Relaxed structures: InAl2BP4

In InAl2BP4, one B atom in 4 was replaced by Be, Zn or Ge. All runs used one cell of 32 atoms, in which the atoms and the lattice relaxed.

InAl2BP4 (Amm2), relaxed in r2SCAN+D3(BJ)-ATM:
{"group": "Amm2", "cell": {"a": 3.768, "b": 7.639, "c": 10.708}, "sites": [["Al", "4e", 0.5, 0.2476, 0.7514], ["B", "2a", 0, 0, 0.997], ["In", "2a", 0, 0, 0.4922], ["P", "2b", 0.5, 0, 0.1096], ["P", "2b", 0.5, 0, 0.6344], ["P", "4d", 0, 0.2134, 0.882]]}

Be substituting for B in InAl2BP4 (Amm2), 1 in 4, relaxed in r2SCAN:
{"group": "Imm2", "cell": {"a": 7.714, "b": 15.044, "c": 10.804}, "sites": [["Al", "8e", 0.2466, 0.3753, 0.752], ["Al", "8e", 0.249, 0.1285, 0.7477], ["B", "2b", 0, 0.5, 0.0063], ["B", "4d", 0, 0.2517, 0.9989], ["Be", "2a", 0, 0, 0.0002], ["In", "2a", 0, 0, 0.5078], ["In", "2b", 0, 0.5, 0.5111], ["In", "4d", 0, 0.2513, 0.5085], ["P", "4c", 0.2157, 0.5, 0.1197], ["P", "4c", 0.2251, 0, 0.1254], ["P", "4d", 0, 0.1259, 0.3631], ["P", "4d", 0, 0.1365, 0.8836], ["P", "4d", 0, 0.3749, 0.8967], ["P", "4d", 0, 0.3761, 0.3615], ["P", "8e", 0.2122, 0.2483, 0.1152]]}

Be substituting for B in InAl2BP4 (Amm2), 1 in 4, relaxed in PBEsol:
{"group": "Imm2", "cell": {"a": 7.689, "b": 14.925, "c": 10.771}, "sites": [["Al", "8e", 0.2453, 0.3752, 0.2478], ["Al", "8e", 0.2481, 0.1286, 0.2523], ["B", "2b", 0, 0.5, 0.9947], ["B", "4d", 0, 0.2521, 0.0016], ["Be", "2a", 0, 0, 0.0024], ["In", "2a", 0, 0, 0.4913], ["In", "2b", 0, 0.5, 0.487], ["In", "4d", 0, 0.2513, 0.4904], ["P", "4c", 0.2141, 0.5, 0.881], ["P", "4c", 0.2224, 0, 0.8757], ["P", "4d", 0, 0.126, 0.6371], ["P", "4d", 0, 0.1368, 0.1151], ["P", "4d", 0, 0.3753, 0.1018], ["P", "4d", 0, 0.3764, 0.6383], ["P", "8e", 0.2106, 0.2482, 0.8855]]}

Be substituting for B in InAl2BP4 (Amm2), 1 in 4, relaxed in r2SCAN+D3(BJ)-ATM:
{"group": "Imm2", "cell": {"a": 7.691, "b": 14.981, "c": 10.766}, "sites": [["Al", "8e", 0.2465, 0.3753, 0.752], ["Al", "8e", 0.2489, 0.1284, 0.7478], ["B", "2b", 0, 0.5, 0.0059], ["B", "4d", 0, 0.2517, 0.9987], ["Be", "2a", 0, 0, 0.9991], ["In", "2a", 0, 0, 0.5081], ["In", "2b", 0, 0.5, 0.5118], ["In", "4d", 0, 0.2514, 0.5091], ["P", "4c", 0.2154, 0.5, 0.1196], ["P", "4c", 0.2241, 0, 0.1252], ["P", "4d", 0, 0.1259, 0.3632], ["P", "4d", 0, 0.1363, 0.8836], ["P", "4d", 0, 0.3749, 0.8965], ["P", "4d", 0, 0.3762, 0.3616], ["P", "8e", 0.2119, 0.2483, 0.1152]]}

Zn substituting for B in InAl2BP4 (Amm2), 1 in 4, relaxed in r2SCAN:
{"group": "Imm2", "cell": {"a": 7.711, "b": 15.171, "c": 10.856}, "sites": [["Al", "8e", 0.2453, 0.3737, 0.7544], ["Al", "8e", 0.2484, 0.3702, 0.2451], ["B", "2b", 0, 0.5, 0.0078], ["B", "4d", 0, 0.2525, 0.9986], ["In", "2a", 0, 0, 0.5068], ["In", "2b", 0, 0.5, 0.5077], ["In", "4d", 0, 0.2511, 0.508], ["P", "4c", 0.2161, 0.5, 0.1206], ["P", "4c", 0.2356, 0, 0.1342], ["P", "4d", 0, 0.1259, 0.3647], ["P", "4d", 0, 0.1429, 0.8768], ["P", "4d", 0, 0.3744, 0.8994], ["P", "4d", 0, 0.3755, 0.3624], ["P", "8e", 0.2117, 0.2474, 0.1147], ["Zn", "2a", 0, 0, 0.9915]]}

Zn substituting for B in InAl2BP4 (Amm2), 1 in 4, relaxed in PBEsol:
{"group": "Imm2", "cell": {"a": 7.684, "b": 15.064, "c": 10.821}, "sites": [["Al", "8e", 0.2437, 0.3734, 0.2454], ["Al", "8e", 0.249, 0.3701, 0.755], ["B", "2b", 0, 0.5, 0.9932], ["B", "4d", 0, 0.2529, 0.002], ["In", "2a", 0, 0, 0.4922], ["In", "2b", 0, 0.5, 0.4907], ["In", "4d", 0, 0.2509, 0.4911], ["P", "4c", 0.2146, 0.5, 0.88], ["P", "4c", 0.2332, 0, 0.8666], ["P", "4d", 0, 0.1258, 0.6357], ["P", "4d", 0, 0.1437, 0.1224], ["P", "4d", 0, 0.375, 0.0988], ["P", "4d", 0, 0.3756, 0.6372], ["P", "8e", 0.2101, 0.2473, 0.8862], ["Zn", "2a", 0, 0, 0.0102]]}

Zn substituting for B in InAl2BP4 (Amm2), 1 in 4, relaxed in r2SCAN+D3(BJ)-ATM:
{"group": "Imm2", "cell": {"a": 7.687, "b": 15.108, "c": 10.819}, "sites": [["Al", "8e", 0.245, 0.3737, 0.2455], ["Al", "8e", 0.2486, 0.3703, 0.7549], ["B", "2b", 0, 0.5, 0.9925], ["B", "4d", 0, 0.2525, 0.0016], ["In", "2a", 0, 0, 0.4928], ["In", "2b", 0, 0.5, 0.492], ["In", "4d", 0, 0.2511, 0.4916], ["P", "4c", 0.216, 0.5, 0.8794], ["P", "4c", 0.2351, 0, 0.866], ["P", "4d", 0, 0.1259, 0.6354], ["P", "4d", 0, 0.1428, 0.1232], ["P", "4d", 0, 0.3744, 0.1006], ["P", "4d", 0, 0.3755, 0.6376], ["P", "8e", 0.2114, 0.2474, 0.8853], ["Zn", "2a", 0, 0, 0.0091]]}

Ge substituting for B in InAl2BP4 (Amm2), 1 in 4, relaxed in r2SCAN:
{"group": "Imm2", "cell": {"a": 7.705, "b": 15.448, "c": 10.783}, "sites": [["Al", "8e", 0.2444, 0.3706, 0.7562], ["Al", "8e", 0.2479, 0.3714, 0.2458], ["B", "2b", 0, 0.5, 0.9913], ["B", "4d", 0, 0.2552, 0.0011], ["Ge", "2a", 0, 0, 0.0056], ["In", "2a", 0, 0, 0.4944], ["In", "2b", 0, 0.5, 0.4994], ["In", "4d", 0, 0.2495, 0.4933], ["P", "4c", 0.2167, 0.5, 0.8781], ["P", "4c", 0.2406, 0, 0.8637], ["P", "4d", 0, 0.125, 0.6338], ["P", "4d", 0, 0.1489, 0.124], ["P", "4d", 0, 0.3738, 0.635], ["P", "4d", 0, 0.375, 0.102], ["P", "8e", 0.2118, 0.2484, 0.8848]]}

Ge substituting for B in InAl2BP4 (Amm2), 1 in 4, relaxed in PBEsol:
{"group": "Imm2", "cell": {"a": 7.68, "b": 15.361, "c": 10.74}, "sites": [["Al", "8e", 0.2449, 0.3706, 0.2436], ["Al", "8e", 0.2467, 0.371, 0.7544], ["B", "2b", 0, 0.5, 0.0073], ["B", "4d", 0, 0.2558, 0.9983], ["Ge", "2a", 0, 0, 0.9931], ["In", "2a", 0, 0, 0.5067], ["In", "2b", 0, 0.5, 0.5013], ["In", "4d", 0, 0.2491, 0.5078], ["P", "4c", 0.2148, 0.5, 0.121], ["P", "4c", 0.2398, 0, 0.1362], ["P", "4d", 0, 0.1248, 0.3662], ["P", "4d", 0, 0.1497, 0.8764], ["P", "4d", 0, 0.3735, 0.3656], ["P", "4d", 0, 0.3757, 0.8995], ["P", "8e", 0.2101, 0.2484, 0.1144]]}

Ge substituting for B in InAl2BP4 (Amm2), 1 in 4, relaxed in r2SCAN+D3(BJ)-ATM:
{"group": "Imm2", "cell": {"a": 7.681, "b": 15.393, "c": 10.739}, "sites": [["Al", "8e", 0.2448, 0.3707, 0.2438], ["Al", "8e", 0.2476, 0.3714, 0.7542], ["B", "2b", 0, 0.5, 0.0084], ["B", "4d", 0, 0.2552, 0.9988], ["Ge", "2a", 0, 0, 0.9938], ["In", "2a", 0, 0, 0.506], ["In", "2b", 0, 0.5, 0.5008], ["In", "4d", 0, 0.2495, 0.507], ["P", "4c", 0.2165, 0.5, 0.1219], ["P", "4c", 0.2401, 0, 0.1361], ["P", "4d", 0, 0.125, 0.3661], ["P", "4d", 0, 0.1488, 0.8761], ["P", "4d", 0, 0.3737, 0.365], ["P", "4d", 0, 0.375, 0.8979], ["P", "8e", 0.2116, 0.2484, 0.1152]]}
